Computed properties of Ti2FeAuCo2Al2 (P-4m2)

Ti2FeAuCo2Al2 was built from Ti2FeIrCo2Al2 (P-4m2) by replacing Ir by Au.

The geometry is from PBEsol (our DFT code, 420 eV cutoff) under symmetry constraints. Single-point runs followed with LDA (GPAW). Values from the machine-learned potential SevenNet-l3i5 follow a separate relaxation.

Computing times, on virtual CPUs of a shared AMD EPYC server
Method | k-points | One run
PBEsol (our DFT code) | 9×9×6 | 1.8 min on 1 CPU
LDA (GPAW) | 9×9×6 | not given
r2SCAN (our DFT code) | 9×9×6 | 2 min on 1 CPU
MS-B86bl (VASP) | 9×9×6 | not given
SevenNet-l3i5 | n/a | under 1 s on 1 CPU
PBEsol+DMFT (w2dynamics) | 10×10×6 | not given
One run is the wall time to compute the 8-atom cell from scratch, at fixed geometry with those k-points, plus any analysis of its bands, orbitals and charges, which differs between methods. DMFT's k-points and times are for primitive cells, which can have fewer atoms, and one run covers its bands and all the iterations of its loop.

Bulk Ti2FeAuCo2Al2 was computed with parallel spins. At its relaxed geometry under PBEsol, the lower of two antiparallel starts ends about 25 meV per magnetic atom lower, so the moment, gap and stability given are not the ground state's. A review of the runs doubts the spin moment per atom and formation energy from r2SCAN (our DFT code), as the run may have ended in a false, metastable or unconverged electronic or spin state.

data_Ti2FeAuCo2Al2
_symmetry_space_group_name_H-M 'P-4m2'
_symmetry_Int_Tables_number 115
_cell_length_a 4.022
_cell_length_b 4.022
_cell_length_c 6.435
_cell_angle_alpha 90
_cell_angle_beta 90
_cell_angle_gamma 90
loop_
_atom_site_label
_atom_site_fract_x
_atom_site_fract_y
_atom_site_fract_z
Al1 0.5 0 0.2359
Ti1 0 0.5 0.2237
Fe1 0 0 0
Co1 0.5 0.5 0
Co2 0 0 0.5
Au1 0.5 0.5 0.5

At 0 K, PBEsol finds no imaginary vibration at the zone centre, though SevenNet-l3i5 finds it unstable, with imaginary vibration in a supercell of 64 atoms (down to 37i cm⁻¹).

Formation energy (eV/atom): PBEsol gives −0.527, SevenNet-l3i5 gives −0.564
Spin moment per atom (μB): PBEsol gives 0.15, LDA gives 0.08
Volume per atom (Å³): PBEsol gives 13.01, SevenNet-l3i5 gives 13.33
Bulk modulus (GPa): PBEsol gives 185, SevenNet-l3i5 gives 146

It has no band gap in PBEsol, and the states at the Fermi level are mainly Co d and Ti d. The hybrid HSE06 in our DFT code has no result, as its electronic state failed the program's own checks. The hybrid HSE06 in the program VASP has no result, as it failed a test of convergence. Dynamical mean-field theory (PBEsol+DMFT in w2dynamics; U = 7.3 eV and J = 0.88 eV on Co d; U = 6.6 eV and J = 0.82 eV on Fe d; U = 3.7 eV and J = 0.57 eV on Ti d) describes the paramagnet at 600 K. Such results depend on U and J. The paramagnet is a metal whose quasiparticles are damped, so its mass enhancement is rough. It has a mass enhancement of 1.9 and unscreened d moments of up to 0.7 μB.